Relaxed structures: In8Te3Se3S2

Shear strain was applied to In8Te3Se3S2 between [11-20] and [0001]. The strain is the decrease of the right angle between them, in hundredths of a radian. Indices refer to the conventional cell of the ordered crystal (P3m1). Only the atoms relaxed in the strained cells.

In8Te3Se3S2 (P3m1), relaxed in PBE+D3(BJ) (VASP):
{"group": "P3m1", "cell": {"a": 4.109, "c": 33.698}, "sites": [["In", "1b", "1/3", "2/3", 0.0726], ["In", "1b", "1/3", "2/3", 0.1553], ["In", "1b", "1/3", "2/3", 0.5896], ["In", "1b", "1/3", "2/3", 0.6728], ["In", "1c", "2/3", "1/3", 0.3403], ["In", "1c", "2/3", "1/3", 0.4226], ["In", "1c", "2/3", "1/3", 0.827], ["In", "1c", "2/3", "1/3", 0.9103], ["S", "1b", "1/3", "2/3", 0.7961], ["S", "1c", "2/3", "1/3", 0.5583], ["Se", "1b", "1/3", "2/3", 0.9471], ["Se", "1c", "2/3", "1/3", 0.0356], ["Se", "1c", "2/3", "1/3", 0.7095], ["Te", "1b", "1/3", "2/3", 0.2952], ["Te", "1b", "1/3", "2/3", 0.4674], ["Te", "1c", "2/3", "1/3", 0.2003]]}

In8Te3Se3S2 (P3m1), +1.2% shear strain between [11-20] and [0001], relaxed in PBE+D3(BJ) (VASP):
16
Lattice="2.0547 0.0123 3.5588 2.0547 0.0123 -3.5588 0.2022 33.6971 0" pbc="T T T"
In 2.078 2.457 -1.188
In 2.085 5.244 -1.188
Te 2.134 9.96 -1.185
Te 2.123 15.763 -1.185
In 2.18 19.88 -1.188
In 2.184 22.685 -1.188
S 2.235 26.837 -1.185
Se 2.226 31.927 -1.185
Se 2.086 1.212 1.185
Te 2.076 6.76 1.185
In 2.126 11.481 1.188
In 2.132 14.254 1.188
S 2.186 18.828 1.185
Se 2.177 23.921 1.185
In 2.229 27.88 1.188
In 2.233 30.686 1.188

In8Te3Se3S2 (P3m1), +2.4% shear strain between [11-20] and [0001], relaxed in PBE+D3(BJ) (VASP):
16
Lattice="2.0547 0.0247 3.5588 2.0547 0.0247 -3.5588 0.4044 33.6971 0" pbc="T T T"
In 2.105 2.469 -1.194
In 2.115 5.255 -1.194
Te 2.214 9.974 -1.179
Te 2.19 15.776 -1.178
In 2.309 19.893 -1.193
In 2.315 22.698 -1.193
S 2.414 26.849 -1.179
Se 2.394 31.938 -1.178
Se 2.12 1.224 1.178
Te 2.098 6.771 1.179
In 2.196 11.494 1.193
In 2.207 14.268 1.194
S 2.321 18.841 1.179
Se 2.301 23.934 1.179
In 2.402 27.892 1.193
In 2.408 30.697 1.194

In8Te3Se3S2 (P3m1), +3.6% shear strain between [11-20] and [0001], relaxed in PBE+D3(BJ) (VASP):
16
Lattice="2.0547 0.037 3.5588 2.0547 0.037 -3.5588 0.6066 33.6971 0" pbc="T T T"
In 2.14 2.483 -1.212
In 2.15 5.269 -1.209
Te 2.285 9.985 -1.161
Te 2.246 15.785 -1.157
In 2.442 19.905 -1.214
In 2.45 22.709 -1.214
S 2.593 26.863 -1.163
Se 2.559 31.95 -1.159
Se 2.162 1.239 1.16
Te 2.124 6.783 1.163
In 2.259 11.504 1.211
In 2.272 14.277 1.215
S 2.46 18.855 1.158
Se 2.429 23.945 1.158
In 2.575 27.905 1.209
In 2.581 30.709 1.213
